Relaxed structures: BaBiPO6

In BaBiPO6, every Ba atom was replaced by Ca, Sr or Pb. Each began in the structure of BaBiPO6, and the atoms and the lattice relaxed within its symmetry.

BaBiPO6 (P312), relaxed in LDA (SIESTA):
{"group": "P312", "cell": {"a": 5.176, "c": 5.582}, "sites": [["Ba", "1c", "1/3", "2/3", 0], ["Bi", "1f", "2/3", "1/3", 0.5], ["O", "6l", 0.275, 0.0183, 0.6885], ["P", "1b", 0, 0, 0.5]]}

CaBiPO6 (P312), relaxed in PBEsol (VASP):
{"group": "P312", "cell": {"a": 5.09, "c": 4.962}, "sites": [["Bi", "1f", "2/3", "1/3", 0.5], ["Ca", "1c", "1/3", "2/3", 0], ["O", "6l", 0.2786, 0.0094, 0.7079], ["P", "1b", 0, 0, 0.5]]}

CaBiPO6 (P312), relaxed in HSE06 (VASP):
{"group": "P312", "cell": {"a": 5.057, "c": 5.011}, "sites": [["Bi", "1f", "2/3", "1/3", 0.5], ["Ca", "1c", "1/3", "2/3", 0], ["O", "6l", 0.2808, 0.012, 0.7025], ["P", "1b", 0, 0, 0.5]]}

SrBiPO6 (P312), relaxed in PBEsol (VASP):
{"group": "P312", "cell": {"a": 5.13, "c": 5.299}, "sites": [["Bi", "1f", "2/3", "1/3", 0.5], ["O", "6l", 0.2785, 0.0156, 0.696], ["P", "1b", 0, 0, 0.5], ["Sr", "1c", "1/3", "2/3", 0]]}

SrBiPO6 (P312), relaxed in HSE06 (VASP):
{"group": "P312", "cell": {"a": 5.094, "c": 5.345}, "sites": [["Bi", "1f", "2/3", "1/3", 0.5], ["O", "6l", 0.2809, 0.0179, 0.6911], ["P", "1b", 0, 0, 0.5], ["Sr", "1c", "1/3", "2/3", 0]]}

PbBiPO6 (P312), relaxed in PBEsol (VASP):
{"group": "P312", "cell": {"a": 5.16, "c": 5.306}, "sites": [["Bi", "1f", "2/3", "1/3", 0.5], ["O", "6l", 0.279, 0.0186, 0.6954], ["P", "1b", 0, 0, 0.5], ["Pb", "1c", "1/3", "2/3", 0]]}

PbBiPO6 (P312), relaxed in HSE06 (VASP):
{"group": "P312", "cell": {"a": 5.115, "c": 5.394}, "sites": [["Bi", "1f", "2/3", "1/3", 0.5], ["O", "6l", 0.2812, 0.0197, 0.689], ["P", "1b", 0, 0, 0.5], ["Pb", "1c", "1/3", "2/3", 0]]}

PbBiPO6 (P312), relaxed in LDA (SIESTA):
{"group": "P312", "cell": {"a": 5.183, "c": 5.207}, "sites": [["Bi", "1f", "2/3", "1/3", 0.5], ["O", "6l", 0.2757, 0.018, 0.7008], ["P", "1b", 0, 0, 0.5], ["Pb", "1c", "1/3", "2/3", 0]]}

PbBiPO6 (P312), held on the lattice of BaBiPO6, relaxed in r2SCAN (VASP):
{"group": "P312", "cell": {"a": 5.157, "c": 5.72}, "sites": [["Bi", "1f", "2/3", "1/3", 0.5], ["O", "6l", 0.2793, 0.0167, 0.6815], ["P", "1b", 0, 0, 0.5], ["Pb", "1c", "1/3", "2/3", 0]]}

PbBiPO6 (P312), held on the lattice of BaBiPO6, relaxed in PBEsol (VASP):
{"group": "P312", "cell": {"a": 5.162, "c": 5.664}, "sites": [["Bi", "1f", "2/3", "1/3", 0.5], ["O", "6l", 0.279, 0.0165, 0.6847], ["P", "1b", 0, 0, 0.5], ["Pb", "1c", "1/3", "2/3", 0]]}

PbBiPO6 (P312), held on the lattice of BaBiPO6, relaxed in HSE06 (VASP):
{"group": "P312", "cell": {"a": 5.125, "c": 5.724}, "sites": [["Bi", "1f", "2/3", "1/3", 0.5], ["O", "6l", 0.2812, 0.0185, 0.6796], ["P", "1b", 0, 0, 0.5], ["Pb", "1c", "1/3", "2/3", 0]]}
